Relaxed structures: ZrSn3O8

One point defect at a time was put into ZrSn3O8: O vacancy (site 1 of 3); O vacancy (site 3 of 3). The perfect cell has 24 atoms. Its lattice was held, and the atoms relaxed.

A neutral O vacancy (site 1 of 3) in ZrSn3O8 (Immm), 24-atom cell, relaxed in r2SCAN (VASP):
23
Lattice="0 0 -6.4474 4.7875 4.7875 0 4.8099 -4.8099 0" pbc="T T T"
O 3.302 -1.436 -6.446
Sn 4.766 0.021 -6.438
O 6.223 1.485 -6.446
O 3.942 -3.942 -4.836
Sn 2.47 -2.47 -4.836
Zr 7.174 -2.386 -4.836
O 0.991 -0.991 -4.836
O 5.694 -0.907 -4.836
O 3.843 0.945 -4.836
O 6.256 -3.324 -3.196
O 8.111 -1.468 -3.196
O 3.302 -1.436 -3.225
Sn 0.109 -0.109 -3.154
Sn 4.766 0.021 -3.233
O 6.223 1.485 -3.225
O 3.857 -3.857 -1.612
Zr 2.485 -2.485 -1.612
Sn 7.172 -2.385 -1.612
O 5.699 -0.911 -1.612
O 3.841 0.946 -1.612
Sn 0.109 -0.109 -0.069
O 6.256 -3.324 -0.028
O 8.111 -1.468 -0.028

A neutral O vacancy (site 1 of 3) in ZrSn3O8 (Immm), 24-atom cell, relaxed in PBEsol (VASP):
23
Lattice="0 0 -6.4535 4.7875 4.7875 0 4.812 -4.812 0" pbc="T T T"
Sn 4.765 0.022 -6.443
O 3.95 -3.95 -4.84
Sn 2.476 -2.476 -4.84
Zr 7.175 -2.387 -4.84
O 0.997 -0.997 -4.84
O 5.696 -0.909 -4.84
O 3.839 0.949 -4.84
O 6.261 -3.322 -3.206
O 8.11 -1.473 -3.206
O 3.294 -1.435 -3.219
Sn 0.115 -0.115 -3.158
Sn 4.765 0.022 -3.237
O 6.223 1.493 -3.219
O 3.863 -3.863 -1.613
Zr 2.493 -2.493 -1.613
Sn 7.173 -2.385 -1.613
O 5.698 -0.91 -1.613
O 3.841 0.947 -1.613
Sn 0.115 -0.115 -0.069
O 6.261 -3.322 -0.021
O 8.11 -1.473 -0.021
O 3.294 -1.435 -0.008
O 6.223 1.493 -0.008

A neutral O vacancy (site 1 of 3) in ZrSn3O8 (Immm), 24-atom cell, relaxed in LDA (CP2K):
23
Lattice="0 0 -6.4013 4.7171 4.7171 0 4.7509 -4.7509 0" pbc="T T T"
Sn 4.701 0.016 -6.39
O 3.896 -3.896 -4.801
Sn 2.443 -2.443 -4.801
Zr 7.081 -2.363 -4.801
O 0.977 -0.977 -4.801
O 5.617 -0.9 -4.801
O 3.79 0.927 -4.801
O 6.181 -3.285 -3.172
O 8.002 -1.464 -3.172
O 3.252 -1.42 -3.2
Sn 4.701 0.016 -3.212
O 6.137 1.465 -3.2
Sn 0.113 -0.113 -3.129
O 3.813 -3.813 -1.6
Zr 2.449 -2.449 -1.6
Sn 7.078 -2.361 -1.6
O 5.619 -0.902 -1.6
O 3.793 0.925 -1.6
Sn 0.113 -0.113 -0.071
O 6.181 -3.285 -0.029
O 8.002 -1.464 -0.029
O 3.252 -1.42 -0.001
O 6.137 1.465 -0.001

A neutral O vacancy (site 3 of 3) in ZrSn3O8 (Immm), 24-atom cell, relaxed in r2SCAN (VASP):
23
Lattice="0 0 -6.4474 4.7875 4.7875 0 4.8099 -4.8099 0" pbc="T T T"
O 3.364 -1.446 -6.294
O 5.764 -0.921 -4.874
O 8.665 0.893 -4.852
O 3.889 0.954 -4.874
Zr 2.368 2.368 -4.857
O 5.703 3.855 -4.852
Sn 7.001 2.192 -4.631
Sn 4.849 0.039 -3.275
O 3.363 -1.447 -3.211
O 1.449 1.449 -3.216
O 3.317 3.317 -3.225
Sn 4.778 4.778 -3.24
O 5.722 -0.949 -1.633
O 3.861 0.912 -1.633
O 8.632 0.901 -1.647
Sn 2.388 2.388 -1.634
O 5.711 3.822 -1.647
Zr 2.587 -2.223 -1.455
O 1.439 1.439 -0.058
Sn 4.832 0.022 -0.011
O 6.273 1.464 -0.041
O 3.314 3.314 -0.045
Sn 4.765 4.765 -0.031

A neutral O vacancy (site 3 of 3) in ZrSn3O8 (Immm), 24-atom cell, relaxed in PBEsol (VASP):
23
Lattice="0 0 -6.4535 4.7875 4.7875 0 4.812 -4.812 0" pbc="T T T"
O 3.366 -1.446 -6.289
O 5.776 -0.917 -4.878
O 8.666 0.891 -4.859
O 3.896 0.964 -4.878
Zr 2.376 2.376 -4.862
O 5.703 3.854 -4.859
Sn 6.984 2.172 -4.627
Sn 4.826 0.014 -3.281
O 3.352 -1.46 -3.207
O 1.455 1.455 -3.232
O 3.316 3.316 -3.233
Sn 4.781 4.781 -3.244
O 8.633 0.907 -1.65
O 5.719 3.821 -1.65
O 5.718 -0.954 -1.637
O 3.858 0.906 -1.637
Sn 2.388 2.388 -1.636
Zr 2.596 -2.216 -1.442
O 6.277 1.465 -0.062
Sn 4.836 0.023 -0.011
O 1.445 1.445 -0.047
O 3.313 3.313 -0.042
Sn 4.768 4.768 -0.033

A neutral O vacancy (site 3 of 3) in ZrSn3O8 (Immm), 24-atom cell, relaxed in LDA (CP2K):
23
Lattice="0 0 -6.4013 4.7171 4.7171 0 4.7509 -4.7509 0" pbc="T T T"
Sn 4.794 0.043 -6.4
O 3.329 -1.422 -6.223
O 5.709 -0.899 -4.843
O 8.527 0.84 -4.807
O 3.851 0.958 -4.843
Zr 2.32 2.32 -4.814
O 5.591 3.776 -4.807
Sn 6.966 2.215 -4.655
O 3.324 -1.427 -3.224
Sn 4.878 0.127 -3.248
O 1.413 1.413 -3.194
O 3.247 3.247 -3.184
Sn 4.69 4.69 -3.207
O 5.592 -0.986 -1.606
O 3.765 0.841 -1.606
O 8.501 0.874 -1.635
Sn 2.327 2.327 -1.612
O 5.625 3.75 -1.635
Zr 2.612 -2.139 -1.473
O 6.216 1.465 -0.066
O 1.398 1.398 -0.038
O 3.245 3.245 -0.048
Sn 4.672 4.672 -0.032
